Relaxed structures: Mg14CuCoO16

Biaxial strain was applied to Mg14CuCoO16 in the (001) plane. Positive strain is tensile. The atoms and the rest of the lattice relaxed, so that the only stress is the imposed one.

Mg14CuCoO16 (P4/mmm), -1.5% biaxial strain in the (001) plane, spin-polarized, relaxed in PBEsol (VASP):
{"group": "P4/mmm", "cell": {"a": 8.311, "c": 4.227}, "sites": [["Co", "1a", 0, 0, 0], ["Cu", "1c", 0.5, 0.5, 0], ["Mg", "2f", 0, 0.5, 0], ["Mg", "4j", 0.2512, 0.2512, 0], ["Mg", "4m", 0, 0.2498, 0.5], ["Mg", "4o", 0.2513, 0.5, 0.5], ["O", "1b", 0, 0, 0.5], ["O", "1d", 0.5, 0.5, 0.5], ["O", "2e", 0, 0.5, 0.5], ["O", "4k", 0.2497, 0.2497, 0.5], ["O", "4l", 0, 0.2493, 0], ["O", "4n", 0.2445, 0.5, 0]]}

Mg14CuCoO16 (P4/mmm), -3% biaxial strain in the (001) plane, spin-polarized, relaxed in PBEsol (VASP):
{"group": "P4/mmm", "cell": {"a": 8.185, "c": 4.271}, "sites": [["Co", "1a", 0, 0, 0], ["Cu", "1c", 0.5, 0.5, 0], ["Mg", "2f", 0, 0.5, 0], ["Mg", "4j", 0.2515, 0.2515, 0], ["Mg", "4m", 0, 0.2495, 0.5], ["Mg", "4o", 0.2512, 0.5, 0.5], ["O", "1b", 0, 0, 0.5], ["O", "1d", 0.5, 0.5, 0.5], ["O", "2e", 0, 0.5, 0.5], ["O", "4k", 0.2498, 0.2498, 0.5], ["O", "4l", 0, 0.2485, 0], ["O", "4n", 0.2441, 0.5, 0]]}

Mg14CuCoO16 (P4/mmm), -4.5% biaxial strain in the (001) plane, other dimensions held, spin-polarized, relaxed in PBEsol (VASP):
{"group": "P4/mmm", "cell": {"a": 8.058, "c": 4.179}, "sites": [["Co", "1a", 0, 0, 0], ["Cu", "1c", 0.5, 0.5, 0], ["Mg", "2f", 0, 0.5, 0], ["Mg", "4j", 0.2511, 0.2511, 0], ["Mg", "4m", 0, 0.2498, 0.5], ["Mg", "4o", 0.2513, 0.5, 0.5], ["O", "1b", 0, 0, 0.5], ["O", "1d", 0.5, 0.5, 0.5], ["O", "2e", 0, 0.5, 0.5], ["O", "4k", 0.2497, 0.2497, 0.5], ["O", "4l", 0, 0.25, 0], ["O", "4n", 0.2452, 0.5, 0]]}
